Computed properties of Sn7C6Si (R3m)

Sn7C6Si was modelled from Sn7Ge6Si (R3m; itself made from Ge by substitution) by replacing Ge by C.

Structure relaxed by r2SCAN in the program VASP. Relaxed separately: PBEsol (VASP) and the machine-learned potential PET-MAD-S 1.6.

Computing times, on virtual CPUs of a shared Intel Xeon server
Method | k-points | One run
r2SCAN (VASP) | 10×10×10 | 5.3 min on 16 CPUs
PBEsol (VASP) | 10×10×10 | 3.4 min on 12 CPUs
PET-MAD-S 1.6 | n/a | under 1 s on 1 CPU
One run is the wall time to compute the 14-atom cell from scratch, at fixed geometry with those k-points, plus any analysis of its bands, orbitals and charges, which differs between methods.

An atom moved by 1.0 Å as the cell relaxed, so its bonds may not be those that it was built with. The cell's proportions changed by 36% as it relaxed. A machine-learned potential finds that this structure, once disturbed, distorts and gains at least 299 meV per atom. The formation energy's elemental references include diamond-cubic C. The density of states is a broadened average over interpolated bands, and can be 20% or more from the value at the Fermi level itself.

The crystal is trigonal (R3m). Its primitive cell in extended XYZ format, in Å:
14
Lattice="-1.6775 2.9055 0 1.6775 2.9055 0 -1.6775 -0.9685 -26.9845" pbc="T T T"
Si -1.678 2.906 -10.116
C 0 1.937 -26.831
C 0 3.874 -4.588
C -1.678 2.906 -11.972
C 0 1.937 -12.595
C 0 1.937 -14.031
C 0 1.937 -25.392
Sn 0 1.937 -0.878
Sn 0 1.937 -3.789
Sn 0 3.874 -6.832
Sn -1.678 0.969 -14.992
Sn -1.678 0.969 -17.895
Sn -1.678 2.906 -21.408
Sn -1.678 2.906 -24.32

Formation energy (eV/atom): r2SCAN gives 0.960, PBEsol gives 0.914, PET-MAD-S 1.6 gives 0.961
Volume per atom (Å³): r2SCAN gives 18.79, PBEsol gives 17.79, PET-MAD-S 1.6 gives 18.68
Density of states within 0.4 eV of E_F (states/eV per atom): r2SCAN gives 0.23, PBEsol gives 0.29

It has no band gap in r2SCAN, and the states at the Fermi level are mainly Sn p and C p.

At 0 K, PET-MAD-S 1.6 finds it unstable, with imaginary vibration at the zone centre (down to 260i cm⁻¹). In r2SCAN it is unstable against its elements.